Ti3RhMnCo (I4/mmm)

This crystal was built from Ti3IrCo2 (P4/mmm) by replacing Ir by Rh, then replacing 50% of the Co by Mn in an ordered pattern.

The geometry is from PBEsol (our DFT code, 420 eV cutoff) under symmetry constraints. Values from the hybrid HSE06 (our DFT code) and the machine-learned potential MACE-MPA-0 follow a separate relaxation.

Computing times, on virtual CPUs of a shared AMD EPYC server
Method | k-points | One run
PBEsol (our DFT code) | 7×7×7 | 3.1 min on 1 CPU
r2SCAN (our DFT code) | 7×7×7 | 2.1 min on 1 CPU
MGGAC (VASP) | 7×7×7 | not given
HSE06 (our DFT code) | 7×7×7 | 96 s on 16 CPUs
MACE-MPA-0 | n/a | under 1 s on 1 CPU
PBEsol+DMFT (w2dynamics) | 8×8×8 | not given
One run is the wall time to compute the 12-atom cell from scratch, at fixed geometry with those k-points, plus any analysis of its bands, orbitals and charges, which differs between methods. DMFT's k-points and times are for primitive cells, which can have fewer atoms, and one run covers its bands and all the iterations of its loop.

The formation energy's elemental references include antiferromagnetic fcc Mn. HSE06 tends to make a metal's bands too wide and its moments too large, so a GGA is often nearer to measurement. Bulk Ti3RhMnCo was computed with parallel spins. At its relaxed geometry under PBEsol, the lower of two antiparallel starts ends within 15 meV per magnetic atom, so the true order is left open.

Formation energy (eV/atom): PBEsol gives −0.545, MACE-MPA-0 gives −0.535
Spin moment per atom (μB): PBEsol gives 0.11, HSE06 gives 0.17
Volume per atom (Å³): PBEsol gives 13.22, MACE-MPA-0 gives 13.69
Bulk modulus (GPa): PBEsol gives 201, MACE-MPA-0 gives 169

It has no band gap in PBEsol, and the states at the Fermi level are mainly Ti d and Co d. It has none in HSE06 either. Dynamical mean-field theory (PBEsol+DMFT in w2dynamics; U = 7.3 eV and J = 0.88 eV on Co d; U = 6 eV and J = 0.76 eV on Mn d; U = 4.5 eV and J = 0.67 eV on Rh d; U = 3.7 eV and J = 0.57 eV on Ti d) describes the paramagnet at 600 K. Such results depend on U and J. The paramagnet is a Fermi liquid. It has a mass enhancement of 1.4 and no large unscreened d moment.

At 0 K, PBEsol finds no imaginary vibration at the zone centre. Its PBEsol energy of mixing from Ti3RhCo2 and Ti3RhMn2 in the P4/mmm structure is −20 meV/atom.

The crystal is tetragonal (I4/mmm). Its primitive cell in POSCAR format:
Ti3RhMnCo
1.0
-2.9611 2.9611 0
-2.9611 -2.9611 0
2.9611 0 9.0434
Ti Mn Co Rh
6 2 2 2
Direct
0 0 0
0.5 0.5 0
0.1602 0.1602 0.3204
0.6602 0.6602 0.3204
0.3398 0.3398 0.6796
0.8398 0.8398 0.6796
0.0829 0.5829 0.1658
0.4171 0.9171 0.8342
0.5809 0.0809 0.1617
0.9191 0.4191 0.8383
0.25 0.75 0.5
0.75 0.25 0.5